Relaxed structures: LiAlS2

One point defect at a time was put into LiAlS2: S-on-Li antisite; Al vacancy; Li interstitial. The perfect cell has 36 atoms. Its lattice was held, and the atoms relaxed.

LiAlS2 (P3m1), relaxed in PBEsol (GPAW):
{"group": "P3m1", "cell": {"a": 3.764, "c": 6.411}, "sites": [["Al", "1b", "1/3", "2/3", 0.5322], ["Li", "1c", "2/3", "1/3", 0.9784], ["S", "1b", "1/3", "2/3", 0.8645], ["S", "1c", "2/3", "1/3", 0.3798]]}

A neutral S-on-Li antisite in LiAlS2 (P3m1), 36-atom cell, spin-polarized, relaxed in PBEsol (GPAW):
{"group": "R3m", "cell": {"a": 11.291, "c": 19.234}, "sites": [["Al", "9b", 0.2185, 0.1093, 0.069], ["Al", "9b", 0.221, 0.442, 0.3928], ["Al", "9b", 0.2215, 0.1107, 0.3992], ["Li", "3a", 0, 0, 0.2159], ["Li", "3a", 0, 0, 0.5486], ["Li", "18c", 0.0024, 0.339, 0.8872], ["S", "3a", 0, 0, 0.0201], ["S", "3a", 0, 0, 0.3497], ["S", "3a", 0, 0, 0.6801], ["S", "3a", 0, 0, 0.8472], ["S", "9b", 0.2167, 0.4334, 0.5075], ["S", "9b", 0.2205, 0.441, 0.8469], ["S", "9b", 0.2217, 0.1109, 0.5108], ["S", "18c", 0.0007, 0.3307, 0.0169]]}

A neutral Al vacancy in LiAlS2 (P3m1), 36-atom cell, spin-polarized, relaxed in PBEsol (GPAW):
35
Lattice="0 6.5188 6.4113 -5.6454 3.2594 -6.4113 -5.6454 -3.2594 6.4113" pbc="T T T"
S -7.487 2.123 -4.009
S -5.687 5.32 -3.889
S -8.078 4.287 -0.993
S -9.46 1.095 -0.94
S -5.521 1.341 -0.93
S -1.843 1.08 -0.832
S -5.411 7.258 -0.735
Li -7.545 2.171 -0.206
Li -3.593 2.425 -0.185
Li -6.365 5.335 0.091
Li -3.321 6.333 0.612
S -7.407 2.241 2.217
S -3.645 8.322 2.243
S -5.632 -1.123 2.393
S -3.771 2.212 2.381
S -9.426 5.335 2.512
S -5.614 5.394 2.529
S -1.782 5.324 2.627
Al -5.707 1.126 3.131
Al -1.902 1.089 3.318
Al -7.498 4.184 3.32
Al -5.513 7.638 3.334
Al -3.715 4.296 3.503
S -5.957 1.053 5.403
S -7.983 1.359 5.438
S -7.445 4.204 5.506
S -3.733 4.396 5.647
Li -9.328 5.501 6.213
Li -5.622 5.618 6.233
Li -1.675 5.357 6.255
Li -4.13 2.282 6.444
Li -5.636 -1.137 6.481
Al -3.736 4.319 9.746
Al -7.522 4.29 9.838
Al -5.606 0.824 9.903

A neutral Li interstitial in LiAlS2 (P3m1), 36-atom cell, relaxed in PBEsol (GPAW):
{"group": "R3m", "cell": {"a": 11.291, "c": 19.234}, "sites": [["Al", "9b", 0.1065, 0.5532, 0.5106], ["Al", "9b", 0.1091, 0.5546, 0.8471], ["Al", "9b", 0.1106, 0.2213, 0.5122], ["Li", "3a", 0, 0, 0.9414], ["Li", "9b", 0.2153, 0.4306, 0.6666], ["Li", "9b", 0.218, 0.109, 0.3315], ["Li", "9b", 0.2222, 0.4444, 0.3307], ["S", "9b", 0.1087, 0.5544, 0.6241], ["S", "9b", 0.1088, 0.2175, 0.6234], ["S", "9b", 0.1103, 0.5551, 0.9582], ["S", "9b", 0.2193, 0.1097, 0.13], ["S", "9b", 0.2219, 0.4439, 0.1293], ["S", "9b", 0.222, 0.111, 0.7974]]}
